Computed properties of Sc2Sb2S3Te3 (R-3m)

This crystal was built from Bi2Sb2S3Te3 (R-3m; itself made from Bi2Te3 by substitution) by replacing Bi by Sc.

Structure relaxed by r2SCAN+D3(BJ) in our DFT code. Relaxed separately: the hybrid HSE06+D3(BJ) (our DFT code) and rVV10 (our DFT code).

Computing times, on virtual CPUs of a shared AMD EPYC server
Method | k-points | One run
r2SCAN+D3(BJ) (our DFT code) | 8×8×8 | 2 min on 1 CPU
rVV10 (our DFT code) | 8×8×8 | 82 s on 1 CPU
r2SCAN+rVV10 (VASP) | 8×8×8 | not given
TM (VASP) | 8×8×8 | not given
HISS+SOC (our DFT code) | 5×5×5 | 3.7 min on 16 CPUs
HSE06+D3(BJ) (our DFT code) | 8×8×8 | 51 s on 16 CPUs
One run is the wall time to compute the 10-atom cell from scratch, at fixed geometry with those k-points, plus any analysis of its bands, orbitals and charges, which differs between methods.

The formation energy's elemental references include the S8 molecule. HSE06+D3(BJ) (our DFT code): In tests on layered crystals, this functional made a layer's own lattice about 1% too small, and put the layers about 3% too close. HSE06+D3(BJ) tends to make a metal's bands too wide and its moments too large, so a GGA is often nearer to measurement. The density of states is a broadened average over interpolated bands, and can be 20% or more from the value at the Fermi level itself.

Method | Formation energy (eV/atom) | Volume per atom (Å³) | Density of states at E_F (states/eV per atom) | Highest phonon at Γ (cm⁻¹)
r2SCAN+D3(BJ) | −1.090 | 26.69 | 0.41 | 289
HSE06+D3(BJ) | −1.110 | 25.13 | 0.25 | n/a
rVV10 | −0.969 | 27.58 | 0.46 | 265

It has no band gap in r2SCAN+D3(BJ), and the states at the Fermi level are mainly Sc d. It has none in HSE06+D3(BJ) either.

At 0 K, r2SCAN+D3(BJ) finds no imaginary vibration at the zone centre.

The crystal is trigonal, R-3m (No. 166, hexagonal axes), with a = 3.964 Å, c = 58.832 Å. Its sites are S 6c (0, 0, 0.3795), 3a (0, 0, 0); Sb 6c (0, 0, 0.2026); Te 6c (0, 0, 0.0998), 3b (0, 0, 1/2); Sc 6c (0, 0, 0.3056).